Relaxed structures: Li2Nb2Se3S

In Li2Nb2Se3S, every Nb atom was replaced by V or Ta. Each began in the structure of Li2Nb2Se3S, and the atoms and the lattice relaxed within its symmetry.

Li2Nb2Se3S (P3m1), relaxed in PBEsol (GPAW):
{"group": "P3m1", "cell": {"a": 3.436, "c": 13.392}, "sites": [["Li", "1b", "1/3", "2/3", 0.4898], ["Li", "1b", "1/3", "2/3", 0.9992], ["Nb", "1b", "1/3", "2/3", 0.2322], ["Nb", "1b", "1/3", "2/3", 0.7426], ["S", "1a", 0, 0, 0.1187], ["Se", "1a", 0, 0, 0.3572], ["Se", "1c", "2/3", "1/3", 0.6182], ["Se", "1c", "2/3", "1/3", 0.8668]]}

Li2V2Se3S (P3m1), relaxed in r2SCAN (GPAW):
{"group": "P3m1", "cell": {"a": 3.383, "c": 13.238}, "sites": [["Li", "1b", "1/3", "2/3", 0.0001], ["Li", "1b", "1/3", "2/3", 0.4906], ["S", "1a", 0, 0, 0.124], ["Se", "1a", 0, 0, 0.3505], ["Se", "1c", "2/3", "1/3", 0.6249], ["Se", "1c", "2/3", "1/3", 0.8603], ["V", "1b", "1/3", "2/3", 0.2315], ["V", "1b", "1/3", "2/3", 0.7427]]}

Li2Ta2Se3S (P3m1), relaxed in PBEsol (GPAW):
{"group": "P3m1", "cell": {"a": 3.425, "c": 13.44}, "sites": [["Li", "1b", "1/3", "2/3", 0.4897], ["Li", "1b", "1/3", "2/3", 0.9991], ["S", "1a", 0, 0, 0.1188], ["Se", "1a", 0, 0, 0.3573], ["Se", "1c", "2/3", "1/3", 0.618], ["Se", "1c", "2/3", "1/3", 0.867], ["Ta", "1b", "1/3", "2/3", 0.2323], ["Ta", "1b", "1/3", "2/3", 0.7426]]}

Li2V2Se3S (P3m1), held on the lattice of Li2Nb2Se3S, relaxed in PBEsol (GPAW):
{"group": "P3m1", "cell": {"a": 3.436, "c": 13.393}, "sites": [["Li", "1b", "1/3", "2/3", 0.0008], ["Li", "1b", "1/3", "2/3", 0.491], ["S", "1a", 0, 0, 0.1261], ["Se", "1a", 0, 0, 0.3478], ["Se", "1c", "2/3", "1/3", 0.6274], ["Se", "1c", "2/3", "1/3", 0.8579], ["V", "1b", "1/3", "2/3", 0.231], ["V", "1b", "1/3", "2/3", 0.7427]]}

Li2V2Se3S (P3m1), held on the lattice of Li2Nb2Se3S, relaxed in r2SCAN (GPAW):
{"group": "P3m1", "cell": {"a": 3.483, "c": 13.463}, "sites": [["Li", "1b", "1/3", "2/3", 0.0004], ["Li", "1b", "1/3", "2/3", 0.4914], ["S", "1a", 0, 0, 0.126], ["Se", "1a", 0, 0, 0.3482], ["Se", "1c", "2/3", "1/3", 0.6271], ["Se", "1c", "2/3", "1/3", 0.8576], ["V", "1b", "1/3", "2/3", 0.2315], ["V", "1b", "1/3", "2/3", 0.7425]]}
